Relaxed structures: Zr2MoSi6

Films of Zr2MoSi6 with (001) faces were cut to different thicknesses. Each has the bulk's composition, and bare surfaces. Indices refer to the conventional cell of the ordered crystal (C222). On the hexagonal axes of the simpler crystal in which Zr and Mo aren't told apart, (001) is of the type {0001}. The in-plane lattice was held at the bulk's, and all atoms relaxed.

The (001) surface of Zr2MoSi6 (C222), 6.7 Å film, relaxed in r2SCAN:
9
Lattice="4.9092 0.0076 0 -2.4024 4.2133 0 0 0 17.4828" pbc="T T F"
Zr 1.253 2.11 6.423
Si 3.676 0.72 6.627
Si -1.17 3.501 6.627
Si 1.193 0.68 8.741
Mo -1.201 2.107 8.741
Si 1.314 3.541 8.741
Si 0.015 1.424 10.856
Si 2.491 2.797 10.856
Zr 2.455 0.004 11.06

The (001) surface of Zr2MoSi6 (C222), 6.7 Å film, relaxed in PBEsol:
9
Lattice="4.8683 -0.0004 0 -2.3893 4.1902 0 0 0 17.4828" pbc="T T F"
Zr 1.24 2.095 6.43
Si 3.648 0.708 6.626
Si -1.169 3.482 6.626
Si 1.196 0.682 8.741
Mo -1.195 2.095 8.741
Si 1.284 3.508 8.741
Si 0.012 1.411 10.857
Si 2.467 2.779 10.857
Zr 2.434 0 11.052

The (001) surface of Zr2MoSi6 (C222), 13.4 Å film, relaxed in r2SCAN:
18
Lattice="4.9092 0.0076 0 -2.4024 4.2133 0 0 0 24.1615" pbc="T T F"
Zr 1.253 2.11 6.389
Si 3.675 0.728 6.648
Si -1.168 3.492 6.648
Si 1.176 0.727 8.705
Si 1.331 3.494 8.705
Mo -1.201 2.107 8.79
Si 0.002 1.307 10.923
Si 2.505 2.914 10.923
Zr 2.455 0.004 10.953
Si 3.784 0.671 13.239
Zr 1.253 2.11 13.208
Si -1.277 3.55 13.239
Mo -1.201 2.107 15.372
Si 1.225 0.642 15.456
Si 1.282 3.579 15.456
Si 0.008 1.429 17.513
Si 2.498 2.791 17.513
Zr 2.455 0.004 17.773

The (001) surface of Zr2MoSi6 (C222), 13.4 Å film, relaxed in PBEsol:
18
Lattice="4.8683 -0.0004 0 -2.3893 4.1902 0 0 0 24.1615" pbc="T T F"
Zr 1.24 2.095 6.403
Si 3.646 0.714 6.656
Si -1.167 3.476 6.656
Si 1.177 0.726 8.716
Si 1.302 3.464 8.716
Mo -1.195 2.095 8.797
Si 0.003 1.313 10.929
Si 2.476 2.877 10.929
Zr 2.434 0 10.957
Si 3.737 0.666 13.233
Zr 1.24 2.095 13.204
Si -1.258 3.524 13.233
Si 1.224 0.643 15.445
Mo -1.195 2.095 15.365
Si 1.255 3.547 15.445
Si 0.008 1.416 17.505
Si 2.471 2.774 17.505
Zr 2.434 0 17.758

The (001) surface of Zr2MoSi6 (C222), 20.0 Å film, relaxed in r2SCAN:
27
Lattice="4.9092 0.0076 0 -2.4024 4.2133 0 0 0 30.8402" pbc="T T F"
Zr 1.253 2.11 6.384
Si 3.676 0.729 6.645
Si -1.169 3.492 6.645
Si 1.178 0.73 8.701
Si 1.329 3.491 8.701
Mo -1.201 2.107 8.785
Zr 2.455 0.004 10.95
Si 0 1.301 10.915
Si 2.507 2.92 10.915
Zr 1.253 2.11 13.18
Si 3.776 0.677 13.255
Si -1.269 3.544 13.255
Si 1.198 0.683 15.42
Mo -1.201 2.107 15.42
Si 1.309 3.538 15.42
Si 0.001 1.316 17.586
Si 2.505 2.905 17.586
Zr 2.455 0.004 17.66
Si 3.79 0.67 19.925
Zr 1.253 2.11 19.89
Si -1.283 3.551 19.925
Si 1.228 0.642 22.139
Mo -1.201 2.107 22.055
Si 1.279 3.579 22.139
Si 0.007 1.429 24.195
Si 2.499 2.792 24.195
Zr 2.455 0.004 24.457

The (001) surface of Zr2MoSi6 (C222), 20.0 Å film, relaxed in PBEsol:
27
Lattice="4.8683 -0.0004 0 -2.3893 4.1902 0 0 0 30.8402" pbc="T T F"
Zr 1.24 2.095 6.404
Si 3.647 0.715 6.66
Si -1.168 3.474 6.66
Si 1.18 0.729 8.719
Si 1.299 3.461 8.719
Mo -1.195 2.095 8.799
Si 0.001 1.308 10.928
Si 2.478 2.882 10.928
Zr 2.434 0 10.961
Zr 1.24 2.095 13.184
Si 3.73 0.672 13.255
Si -1.251 3.518 13.255
Si 1.197 0.683 15.42
Mo -1.195 2.095 15.42
Si 1.282 3.507 15.42
Si 0.001 1.322 17.585
Si 2.478 2.868 17.585
Zr 2.434 0 17.657
Si 3.743 0.665 19.912
Zr 1.24 2.095 19.88
Si -1.264 3.525 19.912
Mo -1.195 2.095 22.041
Si 1.228 0.644 22.121
Si 1.251 3.546 22.121
Si 0.006 1.416 24.18
Si 2.473 2.774 24.18
Zr 2.434 0 24.436
